Relaxed structures: FeGeOSe

Sheets with different numbers of (010) layers were taken from layered FeGeOSe, stacked as in the bulk. Indices refer to the conventional cell of the ordered crystal (Pca21). Each sheet stands free in vacuum, and its atoms and in-plane lattice relaxed.

FeGeOSe (Pca21), spin-polarized, not the ground state, relaxed in rVV10 (our DFT code):
{"group": "Pca2_1", "cell": {"a": 5.698, "b": 8.988, "c": 5.772}, "sites": [["Fe", "4a", 0.1031, 0.9442, 0.5074], ["Ge", "4a", 0.0006, 0.3228, 0.3898], ["O", "4a", 0.0699, 0.9002, 0.845], ["Se", "4a", 0.0267, 0.3069, 0.8496]]}

FeGeOSe (Pca21), spin-polarized, not the ground state, relaxed in BEEF-vdW (VASP):
{"group": "Pca2_1", "cell": {"a": 5.782, "b": 9.192, "c": 5.826}, "sites": [["Fe", "4a", 0.0991, 0.9455, 0.5084], ["Ge", "4a", 0.0063, 0.3116, 0.3939], ["O", "4a", 0.0728, 0.9012, 0.8459], ["Se", "4a", 0.0432, 0.2925, 0.8437]]}

A sheet of FeGeOSe (Pca21), 1 layer, spin-polarized, not the ground state, relaxed in r2SCAN+rVV10 (our DFT code):
16
Lattice="5.7677 0 0 0 5.7386 0 0 0 18.7982" pbc="T T F"
Ge 5.761 2.246 6.594
Ge 2.89 5.116 6.594
Se 2.473 1.873 6.994
Se 0.411 4.742 6.994
O 5.253 2.018 8.475
O 3.399 4.887 8.475
Fe 5.199 0.129 9.032
Fe 3.452 2.999 9.032
Fe 2.316 0.129 9.766
Fe 0.568 2.999 9.766
O 2.369 2.018 10.323
O 0.515 4.887 10.323
Se 5.357 1.873 11.804
Se 3.295 4.742 11.804
Ge 2.878 2.246 12.204
Ge 0.006 5.116 12.204

A sheet of FeGeOSe (Pca21), 1 layer, spin-polarized, not the ground state, relaxed in rVV10 (our DFT code):
16
Lattice="5.7112 0 0 0 5.7849 0 0 0 18.7982" pbc="T T F"
Ge 0.022 2.272 6.524
Ge 2.833 5.165 6.524
Se 2.647 2.002 6.707
Se 0.209 4.894 6.707
O 5.306 1.995 8.477
O 3.261 4.887 8.477
Fe 5.133 0.048 8.914
Fe 3.434 2.94 8.914
Fe 2.277 0.048 9.884
Fe 0.579 2.94 9.884
O 2.451 1.995 10.321
O 0.405 4.887 10.321
Se 5.502 2.002 12.091
Se 3.064 4.894 12.091
Ge 2.878 2.272 12.274
Ge 5.689 5.165 12.274

A sheet of FeGeOSe (Pca21), 1 layer, spin-polarized, not the ground state, relaxed in BEEF-vdW (VASP):
16
Lattice="5.8093 0 0 0 5.8319 0 0 0 18.7982" pbc="T T F"
Ge 0.041 2.306 6.543
Ge 2.864 5.222 6.543
Se 2.612 1.988 6.762
Se 0.293 4.904 6.762
O 5.37 2.018 8.477
O 3.344 4.933 8.477
Fe 5.243 0.056 8.918
Fe 3.471 2.972 8.918
Fe 2.339 0.056 9.88
Fe 0.566 2.972 9.88
O 2.466 2.018 10.322
O 0.439 4.933 10.322
Se 5.517 1.988 12.037
Se 3.197 4.904 12.037
Ge 2.946 2.306 12.255
Ge 5.768 5.222 12.255

A sheet of FeGeOSe (Pca21), 2 layers, spin-polarized, not the ground state, relaxed in r2SCAN+rVV10 (our DFT code) (doubtful: the cells may differ in a second way, such as a distortion that only some of them made, so their differences needn't come from the stated change):
32
Lattice="5.8641 0 0 0 5.6002 0 0 0 27.7801" pbc="T T F"
Ge 5.716 2.601 6.815
Ge 3.08 5.401 6.815
Se 2.37 2.281 7.239
Se 0.562 5.081 7.239
O 5.173 2.289 8.61
O 3.623 5.089 8.61
Fe 5.383 0.387 9.353
Fe 3.413 3.187 9.353
Fe 0.974 2.62 9.686
Fe 1.958 5.42 9.686
O 2.591 1.609 10.401
O 0.341 4.409 10.401
Se 5.561 1.493 11.789
Se 3.235 4.294 11.789
Ge 3.032 1.75 12.253
Ge 5.764 4.55 12.253
Ge 0.1 1.75 15.527
Ge 2.832 4.55 15.527
Se 2.629 1.493 15.991
Se 0.303 4.294 15.991
O 5.523 1.609 17.379
O 3.273 4.409 17.379
Fe 3.906 2.62 18.094
Fe 4.89 5.42 18.094
Fe 2.451 0.387 18.427
Fe 0.481 3.187 18.427
O 2.241 2.289 19.17
O 0.691 5.089 19.17
Se 5.302 2.281 20.541
Se 3.494 5.081 20.541
Ge 2.784 2.601 20.965
Ge 0.148 5.401 20.965

A sheet of FeGeOSe (Pca21), 2 layers, spin-polarized, not the ground state, relaxed in rVV10 (our DFT code) (doubtful: the cells may differ in a second way, such as a distortion that only some of them made, so their differences needn't come from the stated change):
32
Lattice="5.7245 0 0 0 5.6692 0 0 0 27.7801" pbc="T T F"
Ge 5.64 2.44 6.535
Ge 2.947 5.275 6.535
Se 2.583 2.244 6.646
Se 0.279 5.079 6.646
O 5.241 2.154 8.473
O 3.345 4.989 8.473
Fe 5.358 0.202 8.917
Fe 3.229 3.036 8.917
Fe 0.846 2.659 9.846
Fe 2.016 5.494 9.846
O 2.641 1.759 10.287
O 0.222 4.593 10.287
Se 5.681 1.796 12.126
Se 2.906 4.63 12.126
Ge 2.975 1.961 12.289
Ge 5.612 4.796 12.289
Ge 0.113 1.961 15.491
Ge 2.749 4.796 15.491
Se 2.818 1.796 15.654
Se 0.044 4.63 15.654
O 5.503 1.759 17.493
O 3.084 4.593 17.493
Fe 3.708 2.659 17.934
Fe 4.878 5.494 17.934
Fe 2.496 0.202 18.863
Fe 0.367 3.036 18.863
O 2.379 2.154 19.307
O 0.483 4.989 19.307
Se 5.445 2.244 21.134
Se 3.141 5.079 21.134
Ge 2.778 2.44 21.245
Ge 0.084 5.275 21.245

A sheet of FeGeOSe (Pca21), 2 layers, spin-polarized, not the ground state, relaxed in BEEF-vdW (VASP) (doubtful: the cells may differ in a second way, such as a distortion that only some of them made, so their differences needn't come from the stated change):
32
Lattice="6.0123 0 0 0 5.7379 0 0 0 27.7801" pbc="T T F"
Ge 5.893 2.67 6.611
Ge 3.125 5.539 6.611
Se 2.438 2.344 7.042
Se 0.568 5.213 7.042
O 5.327 2.323 8.427
O 3.691 5.192 8.427
Fe 5.522 0.385 9.181
Fe 3.496 3.254 9.181
Fe 0.989 2.692 9.523
Fe 2.017 5.561 9.523
O 2.618 1.659 10.243
O 0.389 4.528 10.243
Se 5.672 1.515 11.646
Se 3.346 4.384 11.646
Ge 3.107 1.811 12.12
Ge 5.911 4.68 12.12
Ge 0.101 1.811 15.66
Ge 2.905 4.68 15.66
Se 2.666 1.515 16.134
Se 0.34 4.384 16.134
O 5.624 1.659 17.537
O 3.395 4.528 17.537
Fe 3.995 2.692 18.257
Fe 5.023 5.561 18.257
Fe 2.516 0.385 18.599
Fe 0.49 3.254 18.599
O 2.321 2.323 19.353
O 0.685 5.192 19.353
Se 5.444 2.344 20.738
Se 3.574 5.213 20.738
Ge 2.887 2.67 21.169
Ge 0.119 5.539 21.169
